Crystal record: Ta3WN4 (P-6m2)

This crystal was built from Nb3WN4 (P-6m2; itself made from NbN by substitution) by replacing Nb by Ta.

VASP relaxed the cell in PBE, with PBE PAW potentials (N, Ta_pv, W_sv), a 520 eV cutoff, Gaussian smearing of 0.1 eV. A copy was also relaxed with the machine-learned potential PET-MAD-S 1.6.

Computing times, on virtual CPUs of a shared server
Method | k-points | One run
PBE (VASP) | 14×14×3 | not given
r2SCAN (GPAW) | 14×14×3 | 3.6 min on 6 CPUs
PET-MAD-S 1.6 | n/a | under 1 s on 1 CPU
One run is the wall time to compute the 8-atom cell from scratch, at fixed geometry with those k-points, plus any analysis of its bands, orbitals and charges, which differs between methods.

The density of states is a broadened average over interpolated bands, and can be 20% or more from the value at the Fermi level itself.

The crystal is hexagonal, P-6m2 (No. 187), with a = 2.940 Å, c = 11.542 Å. Its sites are N 2h (1/3, 2/3, 0.1221), 2h (1/3, 2/3, 0.3740); Ta 2i (2/3, 1/3, 0.2484), 1f (2/3, 1/3, 1/2); W 1e (2/3, 1/3, 0).

Method | Formation energy (eV/atom) | Volume per atom (Å³) | Bulk modulus (GPa) | Density of states at E_F (states/eV per atom)
PBE | −0.870 | 10.80 | n/a | 0.30
PET-MAD-S 1.6 | −1.036 | 10.59 | 275 | n/a

It has no band gap in PBE, and the states at the Fermi level are mainly W d and Ta d.

At 0 K, PET-MAD-S 1.6 finds no imaginary vibration in a supercell of 32 atoms.